Monoclinic Au3AlSbP from first principles

Au3AlSbP was modelled from Au3InSbBi (P21/m) by replacing In by Al, then replacing Bi by P.

Method
PBEsol: plane-wave DFT (VASP), gave the structure
HSE06: hybrid DFT (VASP), at the PBEsol geometry
PET-MAD-S 1.6: machine-learned potential, relaxed for itself

Computing times, on virtual CPUs of a shared Intel Xeon server
Method | k-points | One run
PBEsol (VASP) | 5×7×4 | not given
r2SCAN (GPAW) | 5×7×4 | 6.4 min on 6 CPUs
TM (VASP) | 5×7×4 | not given
HSE06 (VASP) | 6×8×4 | not given
PET-MAD-S 1.6 | n/a | under 1 s on 1 CPU
One run is the wall time to compute the 12-atom cell from scratch, at fixed geometry with those k-points, plus any analysis of its bands, orbitals and charges, which differs between methods. HSE06 (VASP) takes its exact exchange from every second k-point along each axis.

The cell's proportions changed by 29% as it relaxed. The formation energy's elemental references include orthorhombic P. HSE06 tends to make a metal's bands too wide and its moments too large, so a GGA is often nearer to measurement. The density of states is a broadened average over interpolated bands, and can be 20% or more from the value at the Fermi level itself.

Structure
Monoclinic, P21/m (No. 11), with a = 7.843 Å, b = 3.699 Å, c = 8.099 Å, β = 106.2°
Al 2e (0.122, 1/4, 0.430)
Sb 2e (0.388, 3/4, 0.155)
Au 2e (0.098, 1/4, 0.742), 2e (0.114, 1/4, 0.105), 2e (0.636, 1/4, 0.512)
P 2e (0.661, 1/4, 0.214)

Properties
Property | PBEsol | HSE06 | PET-MAD-S 1.6
Formation energy (eV/atom) | −0.087 | n/a | −0.028
Volume per atom (Å³) | 18.81 | n/a | 19.29
Bulk modulus (GPa) | n/a | n/a | 83
Density of states within 0.4 eV of E_F (states/eV per atom) | 0.36 | 0.28 | n/a

It has no band gap in PBEsol. It has none in HSE06 either.

Stability
At 0 K, PET-MAD-S 1.6 finds no imaginary vibration in a supercell of 24 atoms.